Relaxed structures: Cu7Ni

One point defect at a time was put into Cu7Ni: Cu vacancy (next to 12 Cu); Ni-on-Cu antisite (next to 12 Cu); Ni vacancy. The perfect cell has 32 atoms. Its lattice was held, and the atoms relaxed.

A neutral Cu vacancy (next to 12 Cu) in Cu7Ni (Fm-3m), 32-atom cell, relaxed in PBEsol (GPAW):
{"group": "Pm-3m", "cell": {"a": 7.119}, "sites": [["Cu", "3c", 0, 0.5, 0.5], ["Cu", "12i", 0, 0.2469, 0.2469], ["Cu", "12j", 0.2491, 0.2491, 0.5], ["Ni", "1b", 0.5, 0.5, 0.5], ["Ni", "3d", 0, 0, 0.5]]}

A neutral Ni-on-Cu antisite (next to 12 Cu) in Cu7Ni (Fm-3m), 32-atom cell, relaxed in PBEsol (GPAW):
{"group": "Pm-3m", "cell": {"a": 7.119}, "sites": [["Cu", "3c", 0, 0.5, 0.5], ["Cu", "12i", 0, 0.2489, 0.2489], ["Cu", "12j", 0.2497, 0.2497, 0.5], ["Ni", "1a", 0, 0, 0], ["Ni", "1b", 0.5, 0.5, 0.5], ["Ni", "3d", 0, 0, 0.5]]}

A neutral Ni vacancy in Cu7Ni (Fm-3m), 32-atom cell, relaxed in PBEsol (GPAW):
{"group": "Pm-3m", "cell": {"a": 7.119}, "sites": [["Cu", "1a", 0, 0, 0], ["Cu", "3c", 0, 0.5, 0.5], ["Cu", "12i", 0, 0.2506, 0.2506], ["Cu", "12j", 0.2517, 0.2517, 0.5], ["Ni", "3d", 0, 0, 0.5]]}
